Computed properties of CaYNi2As2 (P-3m1)

The starting structure is a calculated one from the Alexandria database (agm004743741).

Structure relaxed by r2SCAN in our DFT code. Relaxed separately: PBEsol (our DFT code), the machine-learned potential PET-OMat-S and the hybrid HSE06 (our DFT code).

Computing times, on virtual CPUs of a shared AMD EPYC server
Method | k-points | One run
r2SCAN (our DFT code) | 10×10×5 | 42 s on 1 CPU
r2SCAN (VASP) | 10×10×5 | not given
PBEsol (our DFT code) | 10×10×5 | 30 s on 1 CPU
r2SCAN (our DFT code, second run) | 10×10×5 | 25 s on 1 CPU
HSE06 (our DFT code) | 10×10×5 | 31 s on 8 CPUs
HSE12s (our DFT code) | 10×10×5 | 44 s on 8 CPUs
PET-OMat-S | n/a | under 1 s on 1 CPU
PBEsol+DMFT (w2dynamics) | 10×10×4 | not given
One run is the wall time to compute the 6-atom cell from scratch, at fixed geometry with those k-points, plus any analysis of its bands, orbitals and charges, which differs between methods. DMFT's k-points and times are for primitive cells, which can have fewer atoms, and one run covers its bands and all the iterations of its loop.

The properties listed below are for a state with no moment on Ni. HSE06 tends to make a metal's bands too wide and its moments too large, so a GGA is often nearer to measurement. The density of states is a broadened average over interpolated bands, and can be 20% or more from the value at the Fermi level itself.

Property | Method and value
Formation energy (eV/atom) | r2SCAN gives −1.065, PBEsol gives −0.985, PET-OMat-S gives −0.950, HSE06 gives −1.088
Bulk modulus (GPa) | PBEsol gives 97, PET-OMat-S gives 86
Density of states within 0.4 eV of E_F (states/eV per atom) | r2SCAN gives 0.52, PBEsol gives 0.59, HSE06 gives 0.26
Shear modulus (GPa) | PBEsol gives 50, PET-OMat-S gives 42

At 0 K, PBEsol finds no imaginary vibration at the zone centre.

The crystal is trigonal, P-3m1 (No. 164), with a = 4.008 Å, c = 8.069 Å. Its sites are Ca 1a (0, 0, 0); Ni 2d (2/3, 1/3, 0.263); As 2d (1/3, 2/3, 0.255); Y 1b (0, 0, 1/2).